Relaxed structures: Mn3Ge

Biaxial strain was applied to Mn3Ge in the (100) plane. Positive strain is tensile. The atoms and the rest of the lattice relaxed, so that the only stress is the imposed one.

Mn3Ge (I4/mmm), spin-polarized, not the ground state, relaxed in PBEsol:
{"group": "I4/mmm", "cell": {"a": 3.667, "c": 6.847}, "sites": [["Ge", "2b", 0, 0, 0.5], ["Mn", "2a", 0, 0, 0], ["Mn", "4d", 0, 0.5, 0.25]]}

Mn3Ge (I4/mmm), spin-polarized, not the ground state, relaxed in r2SCAN (doubtful):
{"group": "I4/mmm", "cell": {"a": 3.744, "c": 8.045}, "sites": [["Ge", "2b", 0, 0, 0.5], ["Mn", "2a", 0, 0, 0], ["Mn", "4d", 0, 0.5, 0.25]]}

Mn3Ge (I4/mmm), -1% biaxial strain in the (100) plane, spin-polarized, not the ground state, relaxed in PBEsol:
{"group": "Immm", "cell": {"a": 3.631, "b": 3.711, "c": 6.779}, "sites": [["Ge", "2c", 0, 0, 0.5], ["Mn", "2a", 0, 0, 0], ["Mn", "4j", 0, 0.5, 0.2505]]}

Mn3Ge (I4/mmm), -1% biaxial strain in the (100) plane, spin-polarized, not the ground state, relaxed in r2SCAN (doubtful):
{"group": "Immm", "cell": {"a": 3.64, "b": 3.946, "c": 7.265}, "sites": [["Ge", "2c", 0, 0, 0.5], ["Mn", "2a", 0, 0, 0], ["Mn", "4j", 0, 0.5, 0.2445]]}

Mn3Ge (I4/mmm), -0.5% biaxial strain in the (100) plane, spin-polarized, not the ground state, relaxed in PBEsol:
{"group": "Immm", "cell": {"a": 3.649, "b": 3.689, "c": 6.813}, "sites": [["Ge", "2c", 0, 0, 0.5], ["Mn", "2a", 0, 0, 0], ["Mn", "4j", 0, 0.5, 0.2503]]}

Mn3Ge (I4/mmm), -0.5% biaxial strain in the (100) plane, spin-polarized, not the ground state, relaxed in r2SCAN (doubtful):
{"group": "Immm", "cell": {"a": 3.659, "b": 3.928, "c": 7.302}, "sites": [["Ge", "2c", 0, 0, 0.5], ["Mn", "2a", 0, 0, 0], ["Mn", "4j", 0, 0.5, 0.2449]]}

Mn3Ge (I4/mmm), +0.5% biaxial strain in the (100) plane, spin-polarized, not the ground state, relaxed in PBEsol:
{"group": "Immm", "cell": {"a": 3.645, "b": 3.686, "c": 6.881}, "sites": [["Ge", "2c", 0, 0, 0.5], ["Mn", "2a", 0, 0, 0], ["Mn", "4j", 0, 0.5, 0.2503]]}

Mn3Ge (I4/mmm), +0.5% biaxial strain in the (100) plane, spin-polarized, not the ground state, relaxed in r2SCAN (doubtful):
{"group": "Immm", "cell": {"a": 3.695, "b": 3.887, "c": 7.375}, "sites": [["Ge", "2c", 0, 0, 0.5], ["Mn", "2a", 0, 0, 0], ["Mn", "4j", 0, 0.5, 0.246]]}

Mn3Ge (I4/mmm), +1% biaxial strain in the (100) plane, spin-polarized, not the ground state, relaxed in PBEsol:
{"group": "Immm", "cell": {"a": 3.621, "b": 3.704, "c": 6.915}, "sites": [["Ge", "2c", 0, 0, 0.5], ["Mn", "2a", 0, 0, 0], ["Mn", "4j", 0, 0.5, 0.2506]]}

Mn3Ge (I4/mmm), +1% biaxial strain in the (100) plane, spin-polarized, not the ground state, relaxed in r2SCAN (doubtful):
{"group": "Immm", "cell": {"a": 3.714, "b": 3.866, "c": 7.412}, "sites": [["Ge", "2c", 0, 0, 0.5], ["Mn", "2a", 0, 0, 0], ["Mn", "4j", 0, 0.5, 0.2467]]}

Mn3Ge (I4/mmm), +1% biaxial strain in the (100) plane, other dimensions held, spin-polarized, not the ground state, relaxed in PBEsol:
{"group": "Immm", "cell": {"a": 3.667, "b": 3.704, "c": 6.915}, "sites": [["Ge", "2c", 0, 0, 0.5], ["Mn", "2a", 0, 0, 0], ["Mn", "4j", 0, 0.5, 0.2503]]}

Mn3Ge (I4/mmm), +1% biaxial strain in the (100) plane, other dimensions held, spin-polarized, not the ground state, relaxed in r2SCAN (doubtful):
{"group": "Immm", "cell": {"a": 3.677, "b": 3.714, "c": 7.412}, "sites": [["Ge", "2c", 0, 0, 0.5], ["Mn", "2a", 0, 0, 0], ["Mn", "4j", 0, 0.5, 0.2493]]}
